CdAlGaSe4 (I-4)

CdAlGaSe4 was built from CdGa2Se4 (I-4) by replacing 50% of the Ga by Al in an ordered pattern.

How was it computed?
Our DFT code relaxed the cell in r2SCAN, with our DFT code's soft PAW datasets, plane waves to 500 eV, Gaussian smearing of 0.02 eV. That geometry also served for the hybrid HSE06@PBE (GPAW). A copy was also relaxed with PBEsol (our DFT code).

Computing times, on virtual CPUs of a shared Intel Xeon (Granite Rapids) server
Method | k-points | One run
r2SCAN (our DFT code) | 6×6×6 | 1.9 min on 1 CPU
PBEsol (our DFT code) | 6×6×6 | 80 s on 1 CPU
LAK (VASP) | 6×6×6 | not given
HSE06@PBE (GPAW) | 3×3×3 | not given
One run is the wall time to compute the 7-atom cell from scratch, at fixed geometry with those k-points, plus any analysis of its bands, orbitals and charges, which differs between methods.

What does the calculation predict?
Property | Method and value
Band gap (eV) | r2SCAN gives 2.18, HSE06@PBE gives 2.50, PBEsol gives 1.59
Formation energy (eV/atom) | r2SCAN gives −0.863, PBEsol gives −0.683
Volume per atom (Å³) | r2SCAN gives 26.05, PBEsol gives 25.21
Mean static permittivity | r2SCAN gives 9.2, PBEsol gives 10.2
Bulk modulus (GPa) | PBEsol gives 37
Harmonic-mean electron mass (m_e) | r2SCAN gives 0.186, PBEsol gives 0.153

In r2SCAN the gap is direct; the valence edge is mainly Se p.

What is known of its stability?
At 0 K, r2SCAN finds no imaginary vibration at the zone centre.

Where are the atoms?
The crystal is tetragonal (I-4). Its primitive cell in POSCAR format:
CdAlGaSe4
1.0
-2.9107 2.9107 5.3811
2.9107 -2.9107 5.3811
2.9107 2.9107 -5.3811
Al Ga Se Cd
1 1 4 1
Direct
0.25 0.75 0.5
0.5 0.5 0
0.8684 0.4041 0.9963
0.4078 0.8721 0.0037
0.1279 0.1316 0.5357
0.5959 0.5922 0.4643
0 0 0

Al has 4 Se at 2.40 Å; Cd has 4 Se at 2.66 Å; Ga has 4 Se at 2.42 Å.